Crystal record: Al5P4As (Imm2)

The starting structure is that of AlP (F-43m), with 1/5 of the P replaced by As in one ordered arrangement.

Method
PBE: plane-wave DFT (our DFT code), gave the structure
HSE06@PBE: hybrid DFT (GPAW), at the PBE geometry
PET-OMat-S+D3(BJ): machine-learned potential, relaxed for itself
SCAN: meta-GGA DFT (VASP), at the PBE geometry

Computing times, on virtual CPUs of a shared Intel Xeon (Granite Rapids) server
Method | k-points | One run
PBE (our DFT code) | 6×6×6 | 1.8 min on 1 CPU
SCAN (VASP) | 6×6×6 | not given
HSE06@PBE (GPAW) | 3×3×3 | not given
PET-OMat-S+D3(BJ) | n/a | under 1 s on 1 CPU
One run is the wall time to compute the 10-atom cell from scratch, at fixed geometry with those k-points, plus any analysis of its bands, orbitals and charges, which differs between methods.

The HSE06@PBE k-mesh misses a band edge, which was reached by a step of 0.14 eV along the PBE bands. The formation energy's elemental references include orthorhombic P.

Properties
Band gap (eV): PBE gives 1.46, HSE06@PBE gives 2.20, SCAN gives 1.77
Formation energy (eV/atom): PBE gives −0.604, PET-OMat-S+D3(BJ) gives −0.542
Volume per atom (Å³): PBE gives 21.37, PET-OMat-S+D3(BJ) gives 20.72
Bulk modulus (GPa): PBE gives 79, PET-OMat-S+D3(BJ) gives 85
Harmonic-mean hole mass (m_e): PBE gives 0.45
Shear modulus (GPa): PBE gives 45, PET-OMat-S+D3(BJ) gives 45

In PBE the gap is direct; the valence edge is mainly As p and P p; the conduction edge is mainly Al p and P s.

Stability
At 0 K, PBE finds no imaginary vibration at the zone centre.

Structure
The crystal is orthorhombic (Imm2). Its primitive cell in extended XYZ format, in Å:
10
Lattice="-3.9267 0 0 0 0 -5.5467 1.9633 -9.8132 -2.7734" pbc="T T T"
Al 0 -7.785 -5.527
Al 0 0 -0.074
Al -1.963 -2.028 -2.753
Al 0 -3.925 -5.53
Al -1.963 -5.888 -2.756
P 0 -1.994 -1.389
P -1.963 -3.953 -4.159
P 0 -5.86 -6.932
P -1.963 -7.819 -4.162
As -1.963 0 -4.157